Relaxed structures: GaAl2

In GaAl2, every Ga atom was replaced by Si, In or Tl. Each began in the structure of GaAl2, and the atoms and the lattice relaxed within its symmetry.

GaAl2 (P-3m1), relaxed in PBE (VASP):
{"group": "P-3m1", "cell": {"a": 2.878, "c": 7.154}, "sites": [["Al", "2d", "1/3", "2/3", 0.3357], ["Ga", "1a", 0, 0, 0]]}

GaAl2 (P-3m1), relaxed in SCAN (VASP):
{"group": "P-3m1", "cell": {"a": 2.842, "c": 7.025}, "sites": [["Al", "2d", "1/3", "2/3", 0.3334], ["Ga", "1a", 0, 0, 0]]}

SiAl2 (P-3m1), relaxed in PBE (VASP):
{"group": "P-3m1", "cell": {"a": 2.846, "c": 6.706}, "sites": [["Al", "2d", "1/3", "2/3", 0.3285], ["Si", "1a", 0, 0, 0]]}

SiAl2 (P-3m1), relaxed in PBEsol (Quantum ESPRESSO):
{"group": "P-3m1", "cell": {"a": 2.823, "c": 6.671}, "sites": [["Al", "2d", "1/3", "2/3", 0.3284], ["Si", "1a", 0, 0, 0]]}

SiAl2 (P-3m1), relaxed in SCAN (VASP):
{"group": "P-3m1", "cell": {"a": 2.827, "c": 6.62}, "sites": [["Al", "2d", "1/3", "2/3", 0.3282], ["Si", "1a", 0, 0, 0]]}

InAl2 (P-3m1), relaxed in PBE (VASP):
{"group": "P-3m1", "cell": {"a": 3.055, "c": 7.573}, "sites": [["Al", "2d", "1/3", "2/3", 0.3509], ["In", "1a", 0, 0, 0]]}

InAl2 (P-3m1), relaxed in SCAN (VASP):
{"group": "P-3m1", "cell": {"a": 3.029, "c": 7.341}, "sites": [["Al", "2d", "1/3", "2/3", 0.3484], ["In", "1a", 0, 0, 0]]}

TlAl2 (P-3m1), unstable to distortion according to a learned potential, relaxed in PBE (VASP):
{"group": "P-3m1", "cell": {"a": 3.144, "c": 7.718}, "sites": [["Al", "2d", "1/3", "2/3", 0.3563], ["Tl", "1a", 0, 0, 0]]}

TlAl2 (P-3m1), unstable to distortion according to a learned potential, relaxed in PBEsol (Quantum ESPRESSO):
{"group": "P-3m1", "cell": {"a": 3.097, "c": 7.564}, "sites": [["Al", "2d", "1/3", "2/3", 0.354], ["Tl", "1a", 0, 0, 0]]}

SiAl2 (P-3m1), held on the lattice of GaAl2, relaxed in PBE (VASP):
{"group": "P-3m1", "cell": {"a": 2.878, "c": 7.154}, "sites": [["Al", "2d", "1/3", "2/3", 0.3266], ["Si", "1a", 0, 0, 0]]}

SiAl2 (P-3m1), held on the lattice of GaAl2, relaxed in PBEsol (Quantum ESPRESSO):
{"group": "P-3m1", "cell": {"a": 2.848, "c": 7.048}, "sites": [["Al", "2d", "1/3", "2/3", 0.3269], ["Si", "1a", 0, 0, 0]]}

SiAl2 (P-3m1), held on the lattice of GaAl2, relaxed in SCAN (VASP):
{"group": "P-3m1", "cell": {"a": 2.842, "c": 7.026}, "sites": [["Al", "2d", "1/3", "2/3", 0.326], ["Si", "1a", 0, 0, 0]]}
